Relaxed structures: V3Ir

In V3Ir, every Ir atom was replaced by Co, Sn or Pt. Each began in the structure of V3Ir, and the atoms and the lattice relaxed within its symmetry.

V3Co (Pm-3n), held on the lattice of V3Ir, spin-polarized, relaxed in PBEsol:
{"group": "Pm-3n", "cell": {"a": 4.729}, "sites": [["Co", "2a", 0, 0, 0], ["V", "6c", 0, 0.5, 0.25]]}
